Crystal record: SrYAu2Ga2 (P-3m1)

SrYAu2Ga2 was derived from SrYAu2Zn2 (P-3m1) by replacing Zn by Ga.

How was it computed?
Structure relaxed by r2SCAN in our DFT code. Relaxed separately: PBEsol (our DFT code).

Computing times, on virtual CPUs of a shared Intel Xeon server
Method | k-points | One run
r2SCAN (our DFT code) | 9×9×5 | 79 s on 1 CPU
PBEsol (our DFT code) | 9×9×5 | 52 s on 1 CPU
rSCAN (GPAW) | 9×9×5 | not given
HSE06 (our DFT code) | 7×7×4 | 96 s on 4 CPUs
One run is the wall time to compute the 6-atom cell from scratch, at fixed geometry with those k-points, plus any analysis of its bands, orbitals and charges, which differs between methods.

The plasma energy is the unscreened one, from the bands' slopes on the Fermi surface, which was sampled on a fine grid of its own, and not on the k-mesh. It is not the plasmon's energy, which is shifted by transitions between bands. Among metals that have been measured, Drude fits to optical data mostly come within 10% of such values for simple and noble metals. They are up to about 40% lower for transition metals and their compounds, and lower still for strongly correlated ones. The mean over directions is a root mean square. Spin-orbit coupling can matter with Au: in tests on metals with 5d elements, it lowered the plasma energy by 5% typically and 17% at most. The resistivity is only the part that phonons cause in a perfect, ordered crystal, by the Boltzmann equation with harmonic phonons and no thermal expansion. In tests, half of 74 compounds measured 1.1 to 2 times r2SCAN's value, or 1.2 to 2.1 times PBEsol's, in part from their defects. A quarter measured more, carbides often several times as much, and a few about a third less than was computed. Spin-orbit coupling is left out, and can matter with Au: in tests with Ta, W, Re, Ir and Pt, leaving it out put the resistivity 4 to 36% low. The mean over directions is the inverse of the mean conductivity, and is near a polycrystal's value.

Where are the atoms?
data_SrYAu2Ga2
_symmetry_space_group_name_H-M 'P-3m1'
_symmetry_Int_Tables_number 164
_cell_length_a 4.579
_cell_length_b 4.579
_cell_length_c 7.568
_cell_angle_alpha 90
_cell_angle_beta 90
_cell_angle_gamma 120
loop_
_atom_site_label
_atom_site_fract_x
_atom_site_fract_y
_atom_site_fract_z
Ga1 0.6667 0.3333 0.2922
Sr1 0 0 0
Y1 0 0 0.5
Au1 0.3333 0.6667 0.2949

What does the calculation predict?
Method | Formation energy (eV/atom) | Volume per atom (Å³) | Resistivity from phonons at 300 K (mean over directions), in μΩ cm | Drude plasma energy (mean over directions), in eV
r2SCAN | −0.834 | 22.91 | 29.0 | 4.15
PBEsol | −0.780 | 22.23 | 26.8 | 4.23

It has no band gap in r2SCAN. It has none in HSE06 either.

What is known of its stability?
At 0 K, r2SCAN finds no imaginary vibration in a supercell of 108 atoms.